Relaxed structures: BaZnAsF

One point defect at a time was put into BaZnAsF: Zn vacancy; As vacancy; Ba vacancy. The perfect cell has 32 atoms. Its lattice was held, and the atoms relaxed.

A neutral Zn vacancy in BaZnAsF (P4/nmm), 32-atom cell, spin-polarized, relaxed in PBEsol (Quantum ESPRESSO):
{"group": "I-4m2", "cell": {"a": 8.404, "c": 18.861}, "sites": [["As", "8i", 0, 0.2493, 0.3258], ["As", "8i", 0, 0.2499, 0.8275], ["Ba", "8i", 0, 0.2497, 0.0833], ["Ba", "8i", 0, 0.2502, 0.5824], ["F", "2a", 0, 0, 0], ["F", "2b", 0, 0, 0.5], ["F", "4f", 0, 0.5, 0.0012], ["F", "8g", 0.2497, 0.2497, 0], ["Zn", "2d", 0, 0.5, 0.75], ["Zn", "4e", 0, 0, 0.2519], ["Zn", "8h", 0.2429, 0.2571, 0.25]]}

A neutral As vacancy in BaZnAsF (P4/nmm), 32-atom cell, relaxed in r2SCAN (VASP):
{"group": "I4mm", "cell": {"a": 8.464, "c": 19.12}, "sites": [["As", "2a", 0, 0, 0.9244], ["As", "4b", 0, 0.5, 0.4231], ["As", "8c", 0.2479, 0.2479, 0.5754], ["Ba", "2a", 0, 0, 0.1685], ["Ba", "2a", 0, 0, 0.6678], ["Ba", "4b", 0, 0.5, 0.1686], ["Ba", "8c", 0.2465, 0.2465, 0.8339], ["F", "8d", 0, 0.2464, 0.253], ["F", "8d", 0, 0.2496, 0.7504], ["Zn", "8d", 0, 0.2343, 0.4957], ["Zn", "8d", 0, 0.2529, 0.0005]]}

A neutral As vacancy in BaZnAsF (P4/nmm), 32-atom cell, relaxed in PBEsol (Quantum ESPRESSO):
{"group": "I4mm", "cell": {"a": 8.404, "c": 18.861}, "sites": [["As", "2a", 0, 0, 0.9231], ["As", "4b", 0, 0.5, 0.422], ["As", "8c", 0.2477, 0.2477, 0.5764], ["Ba", "2a", 0, 0, 0.1677], ["Ba", "2a", 0, 0, 0.667], ["Ba", "4b", 0, 0.5, 0.1679], ["Ba", "8c", 0.2465, 0.2465, 0.8347], ["F", "8d", 0, 0.2464, 0.253], ["F", "8d", 0, 0.2495, 0.7504], ["Zn", "8d", 0, 0.2345, 0.4954], ["Zn", "8d", 0, 0.2525, 0.0004]]}

A neutral Ba vacancy in BaZnAsF (P4/nmm), 32-atom cell, relaxed in r2SCAN (VASP):
{"group": "I4mm", "cell": {"a": 8.464, "c": 19.12}, "sites": [["As", "2a", 0, 0, 0.4231], ["As", "2a", 0, 0, 0.9218], ["As", "4b", 0, 0.5, 0.4242], ["As", "8c", 0.2498, 0.2498, 0.0766], ["Ba", "2a", 0, 0, 0.1661], ["Ba", "4b", 0, 0.5, 0.1705], ["Ba", "8c", 0.2485, 0.2485, 0.8258], ["F", "8d", 0, 0.2432, 0.2471], ["F", "8d", 0, 0.2753, 0.7573], ["Zn", "8d", 0, 0.2476, 0.5014], ["Zn", "8d", 0, 0.249, 0.9997]]}

A neutral Ba vacancy in BaZnAsF (P4/nmm), 32-atom cell, relaxed in PBEsol (Quantum ESPRESSO):
{"group": "I4mm", "cell": {"a": 8.404, "c": 18.861}, "sites": [["As", "2a", 0, 0, 0.4217], ["As", "2a", 0, 0, 0.9202], ["As", "4b", 0, 0.5, 0.4227], ["As", "8c", 0.2497, 0.2497, 0.578], ["Ba", "2a", 0, 0, 0.1652], ["Ba", "4b", 0, 0.5, 0.1699], ["Ba", "8c", 0.2485, 0.2485, 0.8269], ["F", "8d", 0, 0.2434, 0.2472], ["F", "8d", 0, 0.2731, 0.7568], ["Zn", "8d", 0, 0.248, 0.5012], ["Zn", "8d", 0, 0.2485, 0.9998]]}
